Crystal record: YInV2O8 (I-4)

This crystal was modelled from YVO4 (I41/a) by replacing 50% of the Y by In in an ordered pattern.

The geometry is from PBEsol (VASP, 520 eV cutoff) under symmetry constraints. Single-point runs followed with the hybrid HSEsol (VASP). Values from local-orbital PBE+U (SIESTA; U = 3.5 eV on V 3d) follow a separate relaxation.

Computing times, on virtual CPUs of a shared server
Method | k-points | One run
PBEsol (VASP) | 5×5×5 | not given
PBE+U (SIESTA) | 5×5×5 | 98 s on 4 CPUs
r2SCAN+rVV10 (VASP) | 5×5×5 | not given
HSEsol (VASP) | 3×3×3 | not given
One run is the wall time to compute the 12-atom cell from scratch, at fixed geometry with those k-points, plus any analysis of its bands, orbitals and charges, which differs between methods.

The crystal is tetragonal (I-4). Its primitive cell in extended XYZ format, in Å:
12
Lattice="-4.9578 0 0 0 4.9578 0 2.4789 -2.4789 -5.5083" pbc="T T T"
O -1.707 3.682 -1.874
O -3.251 1.276 -1.874
O 1.215 1.735 -4.595
O -1.215 -1.735 -4.595
O -0.744 1.263 -0.914
O -4.214 3.694 -0.914
O -1.203 0.772 -3.634
O 1.203 -0.772 -3.634
V -2.479 0 -2.754
V 0 0 0
In 0 2.479 -2.754
Y -2.479 2.479 0

Y has 8 O at 2.31 to 2.36 Å; V has 4 O at 1.73 Å; In has 8 O at 2.27 to 2.33 Å.

Property | Method and value
Band gap (eV) | PBEsol gives 1.99, HSEsol gives 3.45, PBE+U gives 1.97
Formation energy (eV/atom) | PBEsol gives −2.584
Volume per atom (Å³) | PBEsol gives 11.28, PBE+U gives 11.88
Mean static permittivity | PBEsol gives 18.5
Bulk modulus (GPa) | PBEsol gives 157
Harmonic-mean electron mass (m_e) | PBE+U gives 1.735

In PBEsol the gap is nearly direct; the valence edge is mainly O p; the conduction edge is mainly V d.

At 0 K, PBEsol finds no imaginary vibration at the zone centre. Its PBEsol energy of mixing from YVO4 and InVO4 in the I41/a structure is +6 meV/atom.